Relaxed structures: PbCd5S6

In PbCd5S6, every Cd atom was replaced by Mg, Mn, Zn or Hg. Each began in the structure of PbCd5S6, and the atoms and the lattice relaxed within its symmetry.

PbMg5S6 (P3m1), unstable to distortion according to a learned potential, relaxed in PBEsol (VASP):
{"group": "P3m1", "cell": {"a": 4.029, "c": 20.614}, "sites": [["Mg", "1a", 0, 0, 0.0101], ["Mg", "1a", 0, 0, 0.4795], ["Mg", "1b", "1/3", "2/3", 0.1667], ["Mg", "1c", "2/3", "1/3", 0.3233], ["Mg", "1c", "2/3", "1/3", 0.8537], ["Pb", "1b", "1/3", "2/3", 0.6699], ["S", "1a", 0, 0, 0.1298], ["S", "1a", 0, 0, 0.5992], ["S", "1b", "1/3", "2/3", 0.2864], ["S", "1b", "1/3", "2/3", 0.815], ["S", "1c", "2/3", "1/3", 0.4431], ["S", "1c", "2/3", "1/3", 0.9733]]}

PbZn5S6 (P3m1), unstable to distortion according to a learned potential, relaxed in PBEsol (VASP):
{"group": "P3m1", "cell": {"a": 3.828, "c": 19.978}, "sites": [["Pb", "1b", "1/3", "2/3", 0.6706], ["S", "1a", 0, 0, 0.1309], ["S", "1a", 0, 0, 0.5916], ["S", "1b", "1/3", "2/3", 0.2848], ["S", "1b", "1/3", "2/3", 0.8222], ["S", "1c", "2/3", "1/3", 0.4387], ["S", "1c", "2/3", "1/3", 0.9772], ["Zn", "1a", 0, 0, 0.0129], ["Zn", "1a", 0, 0, 0.4741], ["Zn", "1b", "1/3", "2/3", 0.1668], ["Zn", "1c", "2/3", "1/3", 0.3207], ["Zn", "1c", "2/3", "1/3", 0.8595]]}

PbHg5S6 (P3m1), held on the lattice of PbCd5S6, relaxed in PBEsol (VASP):
{"group": "P3m1", "cell": {"a": 4.15, "c": 21.105}, "sites": [["Hg", "1a", 0, 0, 0.007], ["Hg", "1a", 0, 0, 0.4844], ["Hg", "1b", "1/3", "2/3", 0.1663], ["Hg", "1c", "2/3", "1/3", 0.3256], ["Hg", "1c", "2/3", "1/3", 0.8483], ["Pb", "1b", "1/3", "2/3", 0.6698], ["S", "1a", 0, 0, 0.1285], ["S", "1a", 0, 0, 0.606], ["S", "1b", "1/3", "2/3", 0.2878], ["S", "1b", "1/3", "2/3", 0.8097], ["S", "1c", "2/3", "1/3", 0.4472], ["S", "1c", "2/3", "1/3", 0.9694]]}
